Crystal record: MoNb3CrN5 (Imm2)

This crystal was built from TiNb3CrN5 (Imm2; itself made from NbN by substitution) by replacing Ti by Mo.

Method
VASP relaxed the cell in r2SCAN, with PBE PAW potentials (N, Cr, Nb_sv, Mo_sv), a 520 eV cutoff, Gaussian smearing of 0.1 eV. A copy was also relaxed with PBEsol (VASP) and the machine-learned potential SevenNet-l3i5.

Computing times, on virtual CPUs of a shared AMD EPYC server
Method | k-points | One run
r2SCAN (VASP) | 10×10×10 | not given
PBEsol (VASP) | 10×10×10 | not given
SevenNet-l3i5 | n/a | under 1 s on 1 CPU
PBEsol+DMFT (w2dynamics) | 12×12×12 | 29 min on 16 CPUs
One run is the wall time to compute the 10-atom cell from scratch, at fixed geometry with those k-points, plus any analysis of its bands, orbitals and charges, which differs between methods. DMFT's k-points and times are for primitive cells, which can have fewer atoms, and one run covers its bands and all the iterations of its loop.

A machine-learned potential finds that this structure, once disturbed, distorts and gains at least 40 meV per atom. r2SCAN tends to overstate a metal's moments. The density of states is a broadened average over interpolated bands, and can be 20% or more from the value at the Fermi level itself. The spins were started parallel, and another order may lie lower.

Structure
The crystal is orthorhombic (Imm2). Its primitive cell in POSCAR format:
MoNb3CrN5
1.0
-3.0292 0 0
0 4.2747 0
1.5146 -2.1374 -7.9479
N Mo Cr Nb
5 1 1 3
Direct
0.9922 0.9922 0.9844
0.6108 0.6108 0.2215
0.2022 0.2022 0.4044
0.7876 0.7876 0.5752
0.4094 0.4094 0.8188
0.3857 0.8857 0.7713
0.1987 0.6987 0.3975
0.0096 0.5096 0.0191
0.5973 0.0973 0.1946
0.8065 0.3065 0.613

Stability
At 0 K, SevenNet-l3i5 finds it unstable, with imaginary vibration at the zone centre (down to 306i cm⁻¹).

Properties
Property | r2SCAN | PBEsol | SevenNet-l3i5
Formation energy (eV/atom) | −0.928 | −0.924 | −0.636
Spin moment per atom (μB) | 0.28 | 0.25 | n/a
Volume per atom (Å³) | 10.29 | 10.00 | 10.53
Density of states at E_F (states/eV per atom) | 0.39 | 0.47 | n/a

It has no band gap in r2SCAN, and the states at the Fermi level are mainly Nb d and Mo d. Dynamical mean-field theory (PBEsol+DMFT in w2dynamics; U = 5.7 eV and J = 0.7 eV on Cr d; U = 3.7 eV and J = 0.53 eV on Mo d; U = 3.1 eV and J = 0.48 eV on Nb d; a static U of 6 eV on N p) describes the paramagnet at 600 K. Such results depend on U and J, and some true Mott insulators stay metals. The paramagnet is a bad metal, in which d electrons of Cr scatter too strongly to form quasiparticles, so it has no mass enhancement. It has unscreened d moments of up to 2.7 μB.